Relaxed structures: TaNb3O10

One point defect at a time was put into TaNb3O10: O vacancy (site 9 of 10); Nb vacancy (site 1 of 3); Nb vacancy (site 2 of 3). The perfect cell has 28 atoms. Its lattice was held, and the atoms relaxed.

TaNb3O10 (P1), relaxed in HSE06:
28
Lattice="-6.4319 1.9098 -0.0142 0 7.639 0 0.099 -3.8195 -7.897" pbc="T T T"
O 0.093 -3.815 -7.893
O -3.948 0 -7.879
O 0.093 0.004 -7.893
O -3.948 3.819 -7.879
Nb -4.459 -1.909 -7.675
Nb -4.459 1.91 -7.675
O -1.829 -0.003 -5.958
O -1.829 3.816 -5.958
O -4.458 1.908 -5.896
O -4.458 5.727 -5.896
Nb -1.813 0.001 -4.2
Nb -1.813 3.82 -4.2
O -6.381 1.914 -3.965
O -2.344 1.91 -3.971
O -6.381 5.734 -3.965
O -2.344 5.729 -3.971
O -4.01 0 -3.947
O -4.01 3.82 -3.947
Ta -4.485 1.91 -3.725
Ta -4.485 5.73 -3.725
O -1.888 -0.003 -2.017
O -1.888 3.816 -2.017
O -4.501 1.908 -1.931
O -4.501 5.728 -1.931
Nb -1.882 3.82 -0.255
Nb -1.882 7.639 -0.255
O -2.374 1.909 -0.016
O -2.374 5.729 -0.016

TaNb3O10 (started in P1), relaxed in PBEsol (doubtful: it relaxed to a cell whose proportions differ from the given one's by over 8%):
{"group": "Cm", "cell": {"a": 12.898, "b": 3.826, "c": 7.866, "beta": 90.61}, "sites": [["Nb", "2a", 0.1449, 0, 0.5283], ["Nb", "2a", 0.147, 0, 0.0287], ["Nb", "2a", 0.3541, 0.5, 0.9736], ["O", "2a", 0.0007, 0, 0.9987], ["O", "2a", 0.1492, 0, 0.2565], ["O", "2a", 0.1493, 0, 0.7554], ["O", "2a", 0.1846, 0.5, 0.0011], ["O", "2a", 0.1858, 0.5, 0.5014], ["O", "2a", 0.315, 0, 0.9974], ["O", "2a", 0.3157, 0, 0.4985], ["O", "2a", 0.3512, 0.5, 0.7439], ["O", "2a", 0.3515, 0.5, 0.2423], ["O", "2a", 0.4995, 0.5, 0.5008], ["Ta", "2a", 0.3518, 0.5, 0.4735]]}

A neutral O vacancy (site 9 of 10) in TaNb3O10 (P1), 28-atom cell, relaxed in HSE06:
27
Lattice="-6.4319 1.9098 -0.0142 0 7.639 0 0.099 -3.8195 -7.897" pbc="T T T"
O -3.949 -0.003 -7.879
O 0.088 -0.007 -7.892
O -3.95 3.812 -7.891
O 0.089 3.81 -7.882
O -2.268 1.904 -7.828
Nb -4.456 -1.917 -7.678
Nb -4.463 1.906 -7.673
O -1.874 3.954 -5.952
O -1.85 -0.145 -5.945
O -4.455 1.915 -5.894
O -4.444 5.718 -5.902
Nb -1.807 -0.021 -4.192
Nb -1.842 3.846 -4.198
O -6.362 1.843 -3.968
O -2.352 1.913 -3.97
O 0.031 3.964 -3.968
O -3.957 -0.026 -3.934
O -4.007 3.849 -3.938
Ta -4.458 1.902 -3.729
Ta -4.51 5.742 -3.724
O -1.879 -0.124 -2.024
O -1.894 3.932 -2.023
O -4.502 1.914 -1.938
O -4.475 5.722 -1.928
Nb -1.887 3.821 -0.258
Nb -1.881 7.624 -0.257
O -2.376 1.903 -0.107

A neutral O vacancy (site 9 of 10) in TaNb3O10 (P1), 28-atom cell, relaxed in PBEsol (doubtful: it relaxed to a cell whose proportions differ from the given one's by over 8%):
27
Lattice="-6.4491 1.9128 -0.0137 0 7.6512 0 0.0998 -3.8256 -7.8657" pbc="T T T"
O 0.09 -0.021 -7.86
O -3.959 3.808 -7.869
O -3.958 -0.013 -7.846
O -2.27 1.896 -7.775
O 0.091 3.798 -7.846
Nb -4.46 -1.931 -7.67
Nb -4.468 1.898 -7.666
O -1.864 -0.168 -5.928
O -4.459 1.917 -5.858
O -1.893 3.956 -5.94
O -4.436 5.719 -5.865
Nb -1.849 3.85 -4.158
Nb -1.82 -0.005 -4.148
O 0.032 4.047 -3.962
O -3.981 -0.012 -3.917
O -6.379 1.893 -3.948
O -2.348 1.922 -3.948
O -4.024 3.866 -3.923
Ta -4.472 1.918 -3.736
Ta -4.526 5.761 -3.733
O -1.892 -0.172 -2.033
O -1.91 3.952 -2.028
O -4.508 1.921 -1.921
O -4.482 5.724 -1.913
Nb -1.893 3.818 -0.231
Nb -1.887 7.624 -0.235
O -2.372 1.894 -0.123

A neutral O vacancy (site 9 of 10) in TaNb3O10 (P1), 28-atom cell, relaxed in r2SCAN:
27
Lattice="-6.4601 1.9138 -0.0109 0 7.6551 0 0.1034 -3.8276 -7.9058" pbc="T T T"
O -3.963 -0.005 -7.889
O 0.094 -0.01 -7.9
O -3.964 3.818 -7.903
O 0.095 3.817 -7.886
O -2.268 1.906 -7.819
Nb -4.469 -1.923 -7.689
Nb -4.476 1.907 -7.684
O -1.865 -0.158 -5.959
O -1.891 3.967 -5.967
O -4.463 1.918 -5.887
O -4.446 5.728 -5.895
Nb -1.816 -0.017 -4.188
Nb -1.849 3.853 -4.194
O -6.385 1.861 -3.97
O -2.36 1.919 -3.965
O 0.038 3.988 -3.977
O -3.984 -0.022 -3.936
O -4.031 3.859 -3.94
Ta -4.481 1.909 -3.736
Ta -4.532 5.755 -3.731
O -1.891 -0.153 -2.037
O -1.907 3.96 -2.035
O -4.517 1.918 -1.934
O -4.487 5.733 -1.924
Nb -1.893 3.829 -0.25
Nb -1.887 7.637 -0.251
O -2.379 1.905 -0.121

A neutral Nb vacancy (site 1 of 3) in TaNb3O10 (P1), 28-atom cell, spin-polarized, relaxed in HSE06:
27
Lattice="-6.4319 1.9098 -0.0142 0 7.639 0 0.099 -3.8195 -7.897" pbc="T T T"
Nb -3.996 -2.006 -7.728
Nb -4.462 1.919 -7.648
O -1.765 0.187 -6.039
O -1.877 3.866 -5.959
O -4.406 5.828 -5.992
O -4.465 1.908 -5.836
Nb -1.849 0.098 -4.326
Nb -1.804 3.888 -4.27
O -4.01 3.87 -3.961
O -6.345 5.804 -4.037
O -2.323 5.855 -4.013
O -3.971 0.091 -3.882
O -2.341 1.947 -3.872
O -0.02 0.078 -3.835
Ta -4.483 5.793 -3.756
Ta -4.527 1.995 -3.699
O -1.809 3.977 -2.065
O -4.472 5.759 -1.972
O -4.573 2.007 -1.871
O -1.79 6.804 -0.966
O -0.667 7.188 -0.64
Nb -1.823 3.806 -0.335
O -2.269 1.951 -0.069
O -3.908 3.885 -0.017
O -6.394 5.568 -0.016
O -2.323 5.803 -0.019
O -4.397 7.621 -0.011

A neutral Nb vacancy (site 1 of 3) in TaNb3O10 (P1), 28-atom cell, spin-polarized, relaxed in PBEsol (doubtful: it relaxed to a cell whose proportions differ from the given one's by over 8%):
27
Lattice="-6.4491 1.9128 -0.0137 0 7.6512 0 0.0998 -3.8256 -7.8657" pbc="T T T"
O -2.262 1.943 -7.821
Nb -3.949 -2.013 -7.71
Nb -4.451 1.916 -7.646
O -1.769 0.135 -6.022
O -1.965 3.904 -5.971
O -4.394 5.827 -5.952
O -4.501 1.892 -5.801
Nb -1.873 0.07 -4.295
Nb -1.827 3.869 -4.258
O -6.377 5.77 -4.063
O -2.341 5.843 -3.985
O -3.994 0.072 -3.862
O -2.36 1.937 -3.861
O -4.04 3.855 -3.947
O -0.038 0.057 -3.79
Ta -4.505 5.779 -3.776
Ta -4.555 1.979 -3.704
O -1.83 4.02 -2.097
O -4.496 5.749 -1.969
O -4.596 1.988 -1.849
O -1.627 6.887 -0.971
O -0.667 7.393 -0.45
Nb -1.826 3.856 -0.342
O -2.222 1.963 -0.098
O -3.944 3.865 -0.033
O -6.409 5.633 -0.045
O -4.38 7.626 -0.033

A neutral Nb vacancy (site 1 of 3) in TaNb3O10 (P1), 28-atom cell, spin-polarized, relaxed in r2SCAN:
27
Lattice="-6.4601 1.9138 -0.0109 0 7.6551 0 0.1034 -3.8276 -7.9058" pbc="T T T"
O -2.248 1.96 -7.877
Nb -3.97 -2.016 -7.728
Nb -4.463 1.915 -7.657
O -1.771 0.161 -6.045
O -1.93 3.888 -5.987
O -4.401 5.832 -5.977
O -4.489 1.898 -5.826
Nb -1.863 0.081 -4.32
Nb -1.816 3.88 -4.28
O -6.376 5.79 -4.057
O -4.04 3.863 -3.961
O -2.338 5.852 -4.007
O -3.996 0.078 -3.877
O -2.353 1.942 -3.868
O -0.024 0.06 -3.815
Ta -4.507 5.789 -3.767
Ta -4.555 1.986 -3.699
O -1.828 4.012 -2.089
O -4.489 5.758 -1.973
O -4.593 1.996 -1.86
O -1.728 6.884 -1.019
O -0.684 7.341 -0.61
Nb -1.825 3.845 -0.342
O -2.244 1.958 -0.081
O -3.943 3.872 -0.022
O -6.419 5.604 -0.029
O -4.409 7.632 -0.02

A neutral Nb vacancy (site 2 of 3) in TaNb3O10 (P1), 28-atom cell, spin-polarized, relaxed in HSE06:
27
Lattice="-6.4319 1.9098 -0.0142 0 7.639 0 0.099 -3.8195 -7.897" pbc="T T T"
O 0.029 0.16 -7.809
O -4.302 3.807 -7.573
Nb -4.551 1.978 -7.472
O -5.746 -1.309 -7.377
O -4.594 -1.064 -7.034
O -1.915 3.79 -6.009
O -1.754 -0.045 -5.906
O -4.487 1.709 -5.697
Nb -1.738 3.68 -4.293
Nb -1.751 -0.15 -4.16
O -6.247 5.581 -4.169
O -3.97 -0.2 -4.002
O -2.272 1.793 -3.985
O -2.383 5.584 -4.037
O -4.027 3.671 -3.814
O -6.306 1.711 -3.749
Ta -4.417 1.733 -3.648
Ta -4.439 5.589 -3.546
O -1.82 3.904 -2.058
O -1.884 -0.134 -2.041
O -4.018 1.372 -1.871
O -4.615 5.733 -1.813
Nb -2.756 8.065 -0.584
Nb -1.9 3.985 -0.291
O -2.058 2.015 -0.068
O -2.627 5.804 -0.056
O -4.088 3.81 -0.01

A neutral Nb vacancy (site 2 of 3) in TaNb3O10 (P1), 28-atom cell, spin-polarized, relaxed in PBEsol:
27
Lattice="-6.4491 1.9128 -0.0137 0 7.6512 0 0.0998 -3.8256 -7.8657" pbc="T T T"
O 0.029 0.119 -7.775
O -4.328 3.809 -7.552
O -5.776 -1.496 -7.478
Nb -4.564 1.942 -7.446
O -4.753 -1.12 -6.968
O -1.93 3.822 -6.042
O -1.753 -0.011 -5.888
O -4.49 1.709 -5.655
Nb -1.74 3.705 -4.28
O -6.263 5.615 -4.185
Nb -1.741 -0.129 -4.116
O -3.971 -0.183 -3.984
O -2.266 1.824 -3.962
O -2.384 5.609 -4.031
O -4.03 3.698 -3.803
O -6.312 1.733 -3.706
Ta -4.409 1.751 -3.599
Ta -4.442 5.618 -3.548
O -1.816 3.913 -2.08
O -1.896 -0.119 -2.015
O -4.003 1.378 -1.834
O -4.628 5.761 -1.808
Nb -2.731 8.029 -0.484
Nb -1.924 3.983 -0.282
O -4.075 3.86 -0.061
O -2.074 2.029 -0.031
O -2.601 5.838 -0.043

A neutral Nb vacancy (site 2 of 3) in TaNb3O10 (P1), 28-atom cell, spin-polarized, relaxed in r2SCAN:
27
Lattice="-6.4601 1.9138 -0.0109 0 7.6551 0 0.1034 -3.8276 -7.9058" pbc="T T T"
O 0.033 0.123 -7.812
O -4.327 3.811 -7.589
Nb -4.57 1.95 -7.477
O -5.783 -1.453 -7.416
O -4.713 -1.121 -6.976
O -1.924 3.813 -6.054
O -1.762 -0.02 -5.917
O -4.493 1.711 -5.69
Nb -1.736 3.702 -4.308
Nb -1.744 -0.134 -4.153
O -6.266 5.615 -4.201
O -2.389 5.607 -4.051
O -3.982 -0.185 -4.004
O -2.272 1.819 -3.982
O -4.045 3.694 -3.821
O -6.322 1.727 -3.738
Ta -4.424 1.749 -3.627
Ta -4.451 5.617 -3.56
O -1.817 3.916 -2.081
O -1.896 -0.124 -2.036
O -4.026 1.39 -1.857
O -4.631 5.766 -1.823
Nb -2.749 8.051 -0.529
Nb -1.921 3.99 -0.294
O -4.088 3.852 -0.055
O -2.069 2.021 -0.041
O -2.61 5.836 -0.048
